Relaxed structures: Sn3GeO8

One point defect at a time was put into Sn3GeO8: Sn vacancy (site 2 of 2); Ge-on-Sn antisite (site 2 of 2); O interstitial. The perfect cell has 24 atoms. Its lattice was held, and the atoms relaxed.

A neutral Sn vacancy (site 2 of 2) in Sn3GeO8 (Immm), 24-atom cell, spin-polarized, relaxed in PBEsol (VASP):
{"group": "Pmmm", "cell": {"a": 6.27, "b": 6.63, "c": 6.646}, "sites": [["Ge", "1b", 0.5, 0, 0], ["Ge", "1g", 0, 0.5, 0.5], ["O", "2m", 0, 0.2997, 0], ["O", "2n", 0, 0.2042, 0.5], ["O", "2o", 0.5, 0.2994, 0], ["O", "2p", 0.5, 0.1967, 0.5], ["O", "4w", 0.2816, 0, 0.1885], ["O", "4x", 0.2326, 0.5, 0.3136], ["Sn", "1h", 0.5, 0.5, 0.5], ["Sn", "2j", 0.2464, 0, 0.5], ["Sn", "2k", 0.2477, 0.5, 0]]}

A neutral Ge-on-Sn antisite (site 2 of 2) in Sn3GeO8 (Immm), 24-atom cell, relaxed in PBEsol (VASP):
{"group": "Pmmm", "cell": {"a": 6.27, "b": 6.63, "c": 6.646}, "sites": [["Ge", "1a", 0, 0, 0], ["Ge", "1b", 0.5, 0, 0], ["Ge", "1g", 0, 0.5, 0.5], ["O", "2m", 0, 0.2907, 0], ["O", "2n", 0, 0.2052, 0.5], ["O", "2o", 0.5, 0.2967, 0], ["O", "2p", 0.5, 0.1947, 0.5], ["O", "4w", 0.2509, 0, 0.1816], ["O", "4x", 0.2329, 0.5, 0.3125], ["Sn", "1h", 0.5, 0.5, 0.5], ["Sn", "2j", 0.247, 0, 0.5], ["Sn", "2k", 0.2463, 0.5, 0]]}

A neutral O interstitial in Sn3GeO8 (Immm), 24-atom cell, relaxed in PBEsol (VASP):
25
Lattice="-6.2704 0 0 0 -6.6302 0 0 0 6.646" pbc="T T T"
O -3.161 -4.644 0.042
Sn -4.724 -3.257 0.008
O -1.665 -6.586 1.209
O -4.199 -0.532 1.231
O -5.122 -6.038 1.506
O -4.862 -3.251 2.085
O -1.495 -3.237 2.075
Sn -1.616 -6.567 3.253
O -3.184 -5.262 3.314
Sn -3.179 -3.234 3.324
Ge -0.048 -3.256 3.359
O -0.033 -1.27 3.376
Sn -4.764 -6.538 3.486
O -0.098 -5.195 3.516
O -3.185 -1.221 3.485
O -4.841 -3.254 4.571
O -1.512 -3.217 4.558
O -1.703 -6.554 5.346
O -4.62 -6.518 5.495
O -0.043 -4.533 6.537
O -3.112 -1.98 6.497
Ge -3.064 -6.575 6.566
Sn -0.079 -6.559 6.581
Sn -1.58 -3.266 6.633
O -0.012 -1.93 6.639
